Relaxed structures: HfCo

Films of HfCo with (110) faces were cut to different thicknesses. Each has the bulk's composition, and bare surfaces. The in-plane lattice was held at the bulk's, and all atoms relaxed.

The (110) surface of HfCo (Pm-3m), 13.4 Å film, spin-polarized, relaxed in PBE (VASP):
12
Lattice="3.1612 0 0 0 4.4706 0 0 0 24.1636" pbc="T T F"
Hf 0 2.235 6.473
Co 1.581 0 6.754
Hf 0 0 8.718
Co 1.581 2.235 8.682
Co 1.581 0 11.002
Hf 0 2.235 10.956
Hf 0 0 13.207
Co 1.581 2.235 13.162
Hf 0 2.235 15.446
Co 1.581 0 15.481
Co 1.581 2.235 17.41
Hf 0 0 17.69
